KYIn2Cl6 (R3)

The starting structure is a calculated one from the Alexandria database (agm004958197).

Structure relaxed by HSE06 in the program VASP. Relaxed separately: r2SCAN (VASP) and the machine-learned potential MACE-MPA-0.

Computing times, on virtual CPUs of a shared Intel Xeon server
Method | k-points | One run
HSE06 (VASP) | 2×2×2 | 5 min on 6 CPUs
r2SCAN (VASP) | 4×4×4 | 5.5 min on 1 CPU
r2SCAN-L (VASP) | 4×4×4 | 11 min on 1 CPU
SCAN (VASP) | 4×4×4 | 12 min on 1 CPU
DD-RSH-CAM (VASP) | 2×2×2 | 4.2 min on 6 CPUs
MACE-MPA-0 | n/a | under 1 s on 1 CPU
One run is the wall time to compute the 10-atom cell from scratch, at fixed geometry with those k-points, plus any analysis of its bands, orbitals and charges, which differs between methods. One run of DD-RSH-CAM (VASP) leaves out the run for its permittivity. Semilocal runs correct the energies, forces and stresses of HSE06 (VASP) for a coarse k-mesh, and a single run's time leaves them out.

The HSE06 k-mesh is coarse, which can put its gap about 0.05 eV off. A review of the runs doubts the band gap from DD-RSH-CAM (VASP), as the step to a band edge, which was taken from another method's bands, may not hold here.

The crystal is trigonal (R3). Its primitive cell in POSCAR format:
KYIn2Cl6
1.0
-2.2461 -6.5187 -3.8904
4.4922 -6.5187 0
-2.2461 -6.5187 3.8904
Cl K Y In
6 1 1 2
Direct
0.1895 0.3673 0.7535
0.3673 0.7535 0.1895
0.7535 0.1895 0.3673
0.6286 0.3132 0.8382
0.3132 0.8382 0.6286
0.8382 0.6286 0.3132
0.9996 0.9996 0.9996
0.5066 0.5066 0.5066
0.7136 0.7136 0.7136
0.2125 0.2125 0.2125

K has 6 Cl at 3.08 to 3.19 Å; Y has 6 Cl at 2.63 to 2.67 Å; In has 6 Cl at 3.12 to 3.39 Å.

At 0 K, PBEsol in the program VASP finds no imaginary vibration at the zone centre.

Property | Method and value
Band gap (eV) | HSE06 gives 4.69, r2SCAN gives 4.05
Formation energy (eV/atom) | HSE06 gives −1.773, r2SCAN gives −1.887, MACE-MPA-0 gives −1.784
Volume per atom (Å³) | HSE06 gives 34.18, r2SCAN gives 32.56, MACE-MPA-0 gives 35.22
Bulk modulus (GPa) | MACE-MPA-0 gives 12
Harmonic-mean electron mass (m_e) | HSE06 gives 0.897

In HSE06 the gap is indirect; the valence edge is mainly In s and Cl p.